Crystal record: Zn2SnSiN4 (Pc)

Zn2SnSiN4 was built from Zn2GeSiN4 (Pc; itself made from ZnSiN2 by substitution) by replacing Ge by Sn.

Method
We optimised the atoms and lattice with plane-wave PBE in VASP, keeping the symmetry. We then ran the hybrid HSE06+D3(BJ) (VASP) on the result. For comparison we relaxed it with the machine-learned potential PET-OMat-S.

Computing times, on virtual CPUs of a shared server
Method | k-points | One run
PBE (VASP) | 6×4×4 | 4.4 min on 4 CPUs
HSE06+D3(BJ) (VASP) | 3×3×2 | 6.1 min on 16 CPUs
PET-OMat-S | n/a | under 1 s on 1 CPU
One run is the wall time to compute the 16-atom cell from scratch, at fixed geometry with those k-points, plus any analysis of its bands, orbitals and charges, which differs between methods.

The HSE06+D3(BJ) k-mesh misses a band edge, which was reached by a step of 0.12 eV along the PBE bands.

Structure
data_Zn2SnSiN4
_symmetry_space_group_name_H-M 'Pc'
_symmetry_Int_Tables_number 7
_cell_length_a 5.311
_cell_length_b 5.602
_cell_length_c 8.412
_cell_angle_alpha 90
_cell_angle_beta 129.02
_cell_angle_gamma 90
loop_
_atom_site_label
_atom_site_fract_x
_atom_site_fract_y
_atom_site_fract_z
N1 0.2883 0.1782 0.1258
N2 0.5025 0.6804 0.4011
N3 0.7303 0.1238 0.6242
N4 0.954 0.3163 0.3486
Si1 0.6185 0.1723 0.1246
Zn1 0.1213 0.1541 0.6262
Zn2 0.3699 0.3213 0.3764
Sn1 0.8673 0.6704 0.3731

Properties
Property | Method and value
Band gap (eV) | PBE gives 1.44, HSE06+D3(BJ) gives 2.73
Formation energy (eV/atom) | PBE gives −0.356, PET-OMat-S gives −0.414
Volume per atom (Å³) | PBE gives 12.15, PET-OMat-S gives 12.17
Bulk modulus (GPa) | PET-OMat-S gives 155
Harmonic-mean electron mass (m_e) | PBE gives 0.188

In PBE the gap is indirect; the valence edge is mainly N p.

Stability
At 0 K, PET-OMat-S finds no imaginary vibration in a supercell of 64 atoms.